Relaxed structures: SiGeN2O

The amount of As in SiGeN2O was varied, by putting it in place of one O atom in cells of 30 and 20 atoms. In each cell the atoms and the lattice relaxed.

As substituting for O in SiGeN2O (P21), 16.7% As, spin-polarized, relaxed in r2SCAN (VASP):
30
Lattice="-4.7128 2.8281 -4.9852 4.7144 2.8451 -4.9766 -0.0151 -5.622 -4.952" pbc="T T T"
O 0.073 -1.052 -11.374
Si 1.646 -0.851 -11.048
Ge -1.638 -0.831 -11.046
N 2.057 -0.791 -9.381
N -2.039 -0.698 -9.278
O -0.083 1.139 -8.806
O 4.615 -1.338 -8.725
Ge -3.166 -1.958 -8.563
Si 3.101 -1.929 -8.564
Si -1.662 0.829 -8.557
Ge 1.623 0.79 -8.544
N 2.599 -2.1 -6.915
N -2.082 0.723 -6.881
N 2.525 3.528 -6.921
N -2.636 -2.199 -6.827
N 2.057 0.639 -6.78
N -2.567 3.434 -6.832
O 0.092 -1.187 -6.296
Si -3.109 1.939 -6.166
Ge -1.637 -0.87 -6.078
Si 1.686 -0.896 -6.066
Ge 3.141 1.977 -6.134
N 2.153 -0.791 -4.414
N -3.028 2.007 -4.435
N -2.115 -0.704 -4.327
As -0.082 2.043 -4.263
N 3.058 2.116 -4.322
Si -1.963 0.861 -3.64
Ge 1.83 0.857 -3.64
O 0.082 -1.149 -1.707

As substituting for O in SiGeN2O (P21), 16.7% As, spin-polarized, relaxed in PBEsol (VASP):
30
Lattice="-4.7193 2.8307 -4.9872 4.7168 2.8464 -4.9755 -0.016 -5.6247 -4.9518" pbc="T T T"
O 0.068 -1.073 -11.397
Si 1.643 -0.853 -11.045
Ge -1.64 -0.835 -11.042
N 2.043 -0.794 -9.367
N -2.028 -0.705 -9.268
O -0.083 1.167 -8.821
O 4.619 -1.316 -8.735
Ge -3.176 -1.955 -8.557
Si 3.105 -1.928 -8.557
Si -1.662 0.835 -8.552
Ge 1.618 0.796 -8.537
N 2.608 -2.101 -6.902
N -2.075 0.728 -6.869
N 2.55 3.535 -6.913
N -2.649 -2.193 -6.819
N 2.045 0.646 -6.769
N -2.594 3.447 -6.829
O 0.087 -1.214 -6.315
Si -3.12 1.942 -6.159
Ge -1.636 -0.873 -6.07
Si 1.68 -0.899 -6.057
Ge 3.145 1.978 -6.126
N 2.141 -0.789 -4.399
N -3.04 2.013 -4.424
As -0.084 2.027 -4.389
N -2.107 -0.708 -4.317
N 3.066 2.114 -4.311
Si -1.945 0.87 -3.642
Ge 1.811 0.869 -3.637
O 0.079 -1.176 -1.712

As substituting for O in SiGeN2O (P21), 25% As, spin-polarized, relaxed in r2SCAN (VASP):
20
Lattice="-0.0092 -5.6371 0.0282 -4.7902 2.8365 -4.9856 4.7711 -2.7866 -4.9397" pbc="T T T"
O -0.104 -4.22 -8.619
N 2.516 -2.134 -6.874
N -2.167 0.689 -6.894
N 2.125 -5.024 -6.761
N -2.584 -2.233 -6.794
O 0.083 -1.021 -6.298
Si -3.171 -3.717 -6.133
Ge 3.178 -3.673 -6.094
Si 1.675 -6.518 -5.999
Ge -1.657 -0.866 -6.047
N 2.167 -6.46 -4.363
N -3.068 -3.662 -4.398
N 3.078 -3.548 -4.277
N -2.15 -0.735 -4.305
As -0.095 -3.644 -4.227
Ge 1.849 -4.802 -3.59
Ge -3.225 -2.023 -3.551
Si 3.165 -1.976 -3.555
Si -1.996 0.833 -3.623
O 0.086 -1.113 -1.677
